Relaxed structures: Au5Zn

A uniaxial stress strained Au5Zn along [0001]. Positive strain is tensile. The atoms and the rest of the lattice relaxed, so that the only stress is the imposed one.

Au5Zn (P-62m), relaxed in r2SCAN (VASP):
{"group": "P-62m", "cell": {"a": 4.982, "c": 4.754}, "sites": [["Au", "2c", "1/3", "2/3", 0], ["Au", "3g", 0, 0.6732, 0.5], ["Zn", "1a", 0, 0, 0]]}

Au5Zn (P-62m), relaxed in PBEsol (GPAW):
{"group": "P-62m", "cell": {"a": 4.96, "c": 4.72}, "sites": [["Au", "2c", "1/3", "2/3", 0], ["Au", "3g", 0, 0.6723, 0.5], ["Zn", "1a", 0, 0, 0]]}

Au5Zn (P-62m), -0.5% uniaxial strain along [0001], relaxed in r2SCAN (VASP):
{"group": "P-62m", "cell": {"a": 4.993, "c": 4.73}, "sites": [["Au", "2c", "1/3", "2/3", 0], ["Au", "3g", 0, 0.6736, 0.5], ["Zn", "1a", 0, 0, 0]]}

Au5Zn (P-62m), -0.5% uniaxial strain along [0001], relaxed in PBEsol (GPAW):
{"group": "P-62m", "cell": {"a": 4.971, "c": 4.696}, "sites": [["Au", "2c", "1/3", "2/3", 0], ["Au", "3g", 0, 0.6726, 0.5], ["Zn", "1a", 0, 0, 0]]}

Au5Zn (P-62m), -1% uniaxial strain along [0001], relaxed in r2SCAN (VASP):
{"group": "P-62m", "cell": {"a": 5.004, "c": 4.707}, "sites": [["Au", "2c", "1/3", "2/3", 0], ["Au", "3g", 0, 0.674, 0.5], ["Zn", "1a", 0, 0, 0]]}

Au5Zn (P-62m), -1% uniaxial strain along [0001], relaxed in PBEsol (GPAW):
{"group": "P-62m", "cell": {"a": 4.982, "c": 4.673}, "sites": [["Au", "2c", "1/3", "2/3", 0], ["Au", "3g", 0, 0.6731, 0.5], ["Zn", "1a", 0, 0, 0]]}

Au5Zn (P-62m), -1.5% uniaxial strain along [0001], relaxed in r2SCAN (VASP):
{"group": "P-62m", "cell": {"a": 5.017, "c": 4.683}, "sites": [["Au", "2c", "1/3", "2/3", 0], ["Au", "3g", 0, 0.6745, 0.5], ["Zn", "1a", 0, 0, 0]]}

Au5Zn (P-62m), -1.5% uniaxial strain along [0001], relaxed in PBEsol (GPAW):
{"group": "P-62m", "cell": {"a": 4.994, "c": 4.649}, "sites": [["Au", "2c", "1/3", "2/3", 0], ["Au", "3g", 0, 0.6735, 0.5], ["Zn", "1a", 0, 0, 0]]}

Au5Zn (P-62m), -1.5% uniaxial strain along [0001], other dimensions held, relaxed in r2SCAN (VASP):
{"group": "P-62m", "cell": {"a": 4.982, "c": 4.683}, "sites": [["Au", "2c", "1/3", "2/3", 0], ["Au", "3g", 0, 0.674, 0.5], ["Zn", "1a", 0, 0, 0]]}

Au5Zn (P-62m), -1.5% uniaxial strain along [0001], other dimensions held, relaxed in PBEsol (GPAW):
{"group": "P-62m", "cell": {"a": 4.96, "c": 4.649}, "sites": [["Au", "2c", "1/3", "2/3", 0], ["Au", "3g", 0, 0.6731, 0.5], ["Zn", "1a", 0, 0, 0]]}
